Relaxed structures: Li

Shear strain was applied to pure Li between [11-20] and [1-100]. The strain is the decrease of the right angle between them, in hundredths of a radian. Only the atoms relaxed in the strained cells.

Li (P63/mmc), relaxed in RPBE (SIESTA):
{"group": "P6_3/mmc", "cell": {"a": 3.076, "c": 5.019}, "sites": [["Li", "2c", "1/3", "2/3", 0.25]]}

Li (P63/mmc), +1.8% shear strain between [11-20] and [1-100], relaxed in PBE (VASP):
{"group": "P2_1/m", "cell": {"a": 3.031, "b": 4.976, "c": 3.055, "beta": 119.22}, "sites": [["Li", "2e", 0.3322, 0.75, 0.6744]]}

Li (P63/mmc), +3.6% shear strain between [11-20] and [1-100], relaxed in PBE (VASP):
{"group": "P2_1/m", "cell": {"a": 3.007, "b": 4.976, "c": 3.055, "beta": 118.44}, "sites": [["Li", "2e", 0.3319, 0.75, 0.6794]]}

Li (P63/mmc), +3.6% shear strain between [11-20] and [1-100], relaxed in RPBE (SIESTA):
{"group": "P2_1/m", "cell": {"a": 3.028, "b": 5.019, "c": 3.076, "beta": 118.44}, "sites": [["Li", "2e", 0.3311, 0.75, 0.6795]]}

Li (P63/mmc), +5.4% shear strain between [11-20] and [1-100], relaxed in PBE (VASP):
{"group": "P2_1/m", "cell": {"a": 2.983, "b": 4.976, "c": 3.056, "beta": 117.66}, "sites": [["Li", "2e", 0.3316, 0.75, 0.685]]}

Li (P63/mmc), +5.4% shear strain between [11-20] and [1-100], relaxed in PBE+D3 (GPAW):
{"group": "P2_1/m", "cell": {"a": 2.92, "b": 4.88, "c": 2.99, "beta": 117.66}, "sites": [["Li", "2e", 0.3312, 0.75, 0.6853]]}
